Relaxed structures: SrRu2IrGa4

One point defect at a time was put into SrRu2IrGa4: Ir vacancy; Sr interstitial. The perfect cell has 32 atoms. Its lattice was held, and the atoms relaxed.

SrRu2IrGa4 (R-3m), relaxed in r2SCAN:
{"group": "R-3m", "cell": {"a": 4.214, "c": 27.797}, "sites": [["Ga", "6c", 0, 0, 0.1329], ["Ga", "6c", 0, 0, 0.4087], ["Ir", "3b", 0, 0, 0.5], ["Ru", "6c", 0, 0, 0.2298], ["Sr", "3a", 0, 0, 0]]}

SrRu2IrGa4 (R-3m), relaxed in PBEsol:
{"group": "R-3m", "cell": {"a": 4.205, "c": 27.361}, "sites": [["Ga", "6c", 0, 0, 0.1322], ["Ga", "6c", 0, 0, 0.4075], ["Ir", "3b", 0, 0, 0.5], ["Ru", "6c", 0, 0, 0.2301], ["Sr", "3a", 0, 0, 0]]}

A neutral Ir vacancy in SrRu2IrGa4 (R-3m), 32-atom cell, relaxed in r2SCAN:
{"group": "R-3m", "cell": {"a": 8.427, "c": 27.797}, "sites": [["Ga", "6c", 0, 0, 0.0832], ["Ga", "6c", 0, 0, 0.3645], ["Ga", "18h", 0.0082, 0.5041, 0.9085], ["Ga", "18h", 0.009, 0.5045, 0.6342], ["Ir", "9e", 0, 0.5, 0], ["Ru", "6c", 0, 0, 0.2706], ["Ru", "18h", 0.0072, 0.5036, 0.27], ["Sr", "3b", 0, 0, 0.5], ["Sr", "9d", 0, 0.5, 0.5]]}

A neutral Ir vacancy in SrRu2IrGa4 (R-3m), 32-atom cell, relaxed in PBEsol:
{"group": "R-3m", "cell": {"a": 8.411, "c": 27.361}, "sites": [["Ga", "6c", 0, 0, 0.084], ["Ga", "6c", 0, 0, 0.3655], ["Ga", "18h", 0.0081, 0.504, 0.9073], ["Ga", "18h", 0.009, 0.5045, 0.6337], ["Ir", "9e", 0, 0.5, 0], ["Ru", "6c", 0, 0, 0.2705], ["Ru", "18h", 0.0071, 0.5036, 0.2696], ["Sr", "3b", 0, 0, 0.5], ["Sr", "9d", 0, 0.5, 0.5]]}

A neutral Sr interstitial in SrRu2IrGa4 (R-3m), 32-atom cell, relaxed in r2SCAN:
{"group": "R3m", "cell": {"a": 8.427, "c": 27.797}, "sites": [["Ga", "3a", 0, 0, 0.1269], ["Ga", "3a", 0, 0, 0.4118], ["Ga", "3a", 0, 0, 0.5908], ["Ga", "3a", 0, 0, 0.8675], ["Ga", "9b", 0.0138, 0.5069, 0.5912], ["Ga", "9b", 0.1678, 0.3355, 0.467], ["Ga", "9b", 0.1678, 0.3355, 0.1992], ["Ga", "9b", 0.1719, 0.3437, 0.7437], ["Ir", "3a", 0, 0, 0.501], ["Ir", "9b", 0.0075, 0.5037, 0.5002], ["Ru", "3a", 0, 0, 0.2176], ["Ru", "3a", 0, 0, 0.7661], ["Ru", "9b", 0.002, 0.501, 0.2304], ["Ru", "9b", 0.1683, 0.3365, 0.1034], ["Sr", "3a", 0, 0, 0.0001], ["Sr", "3a", 0, 0, 0.3111], ["Sr", "9b", 0.1915, 0.3829, 0.34]]}

A neutral Sr interstitial in SrRu2IrGa4 (R-3m), 32-atom cell, relaxed in PBEsol:
{"group": "R3m", "cell": {"a": 8.411, "c": 27.361}, "sites": [["Ga", "3a", 0, 0, 0.1322], ["Ga", "3a", 0, 0, 0.4083], ["Ga", "3a", 0, 0, 0.5886], ["Ga", "3a", 0, 0, 0.8736], ["Ga", "9b", 0.0023, 0.5012, 0.1331], ["Ga", "9b", 0.0026, 0.5013, 0.8672], ["Ga", "9b", 0.0106, 0.5053, 0.5908], ["Ga", "9b", 0.1732, 0.3465, 0.7407], ["Ir", "3a", 0, 0, 0.4988], ["Ir", "9b", 0.17, 0.3401, 0.8331], ["Ru", "3a", 0, 0, 0.2341], ["Ru", "3a", 0, 0, 0.7821], ["Ru", "9b", 0.0031, 0.5015, 0.23], ["Ru", "9b", 0.1674, 0.3348, 0.1031], ["Sr", "3a", 0, 0, 0.6885], ["Sr", "3a", 0, 0, 0.9999], ["Sr", "9b", 0.049, 0.5245, 0.9938]]}
